Relaxed structures: MnNiCl4

The amount of In in a sheet of MnNiCl4 was varied, by putting it in place of one Mn atom in cells of 36 and 24 atoms. In each cell the atoms and the in-plane lattice relaxed.

In substituting for Mn in a sheet of MnNiCl4, 16.7% In, spin-polarized, relaxed in PBEsol:
36
Lattice="-6.0942 10.6249 0 -6.0942 -10.6249 0 0 0 15.8115" pbc="T T F"
Cl -7.201 -5.295 6.52
Cl -7.188 -1.771 6.53
Cl -1.11 -1.795 6.521
Cl -7.188 1.771 6.53
Cl -1.11 1.795 6.521
Cl -7.201 5.295 6.52
Cl -3.995 -3.565 6.581
Cl -10.091 -3.53 6.601
Cl -10.08 0 6.559
Cl -3.977 0 6.609
Cl -10.091 3.53 6.601
Cl -3.995 3.565 6.581
Mn -6.094 -6.984 7.906
Ni -3.047 -5.312 7.906
Mn -6.094 -3.526 7.906
Ni -9.102 -1.804 7.912
Ni -3.087 -1.804 7.9
Mn -6.094 0 7.906
In 0 0 7.906
Ni -9.102 1.804 7.912
Ni -3.087 1.804 7.9
Mn -6.094 3.526 7.906
Ni -3.047 5.312 7.906
Mn -6.094 6.984 7.906
Cl -8.194 -3.565 9.23
Cl -2.097 -3.53 9.21
Cl -8.211 0 9.202
Cl -2.097 3.53 9.21
Cl -8.194 3.565 9.23
Cl -4.988 -5.295 9.291
Cl -11.079 -1.795 9.29
Cl -5 -1.771 9.282
Cl -2.108 0 9.252
Cl -11.079 1.795 9.29
Cl -5 1.771 9.282
Cl -4.988 5.295 9.291

In substituting for Mn in a sheet of MnNiCl4, 25% In, spin-polarized, relaxed in PBEsol:
24
Lattice="-6.0903 7.1225 0 -6.0903 -7.1225 0 0 0 15.8115" pbc="T T F"
Cl -7.214 -5.314 6.531
Cl -7.186 -1.78 6.512
Cl -10.098 0 6.542
Cl -7.186 1.78 6.512
Cl -7.214 5.314 6.531
Cl -4.012 -3.586 6.574
Cl -3.972 0 6.645
Cl -4.012 3.586 6.574
Mn -6.09 -3.482 7.906
Ni -9.099 -1.843 7.9
Ni -3.082 -1.843 7.912
Mn -6.09 0 7.906
In 0 0 7.906
Ni -9.099 1.843 7.9
Ni -3.082 1.843 7.912
Mn -6.09 3.482 7.906
Cl -8.169 -3.586 9.238
Cl -8.208 0 9.166
Cl -8.169 3.586 9.238
Cl -4.967 -5.314 9.28
Cl -4.995 -1.78 9.299
Cl -2.082 0 9.269
Cl -4.995 1.78 9.299
Cl -4.967 5.314 9.28
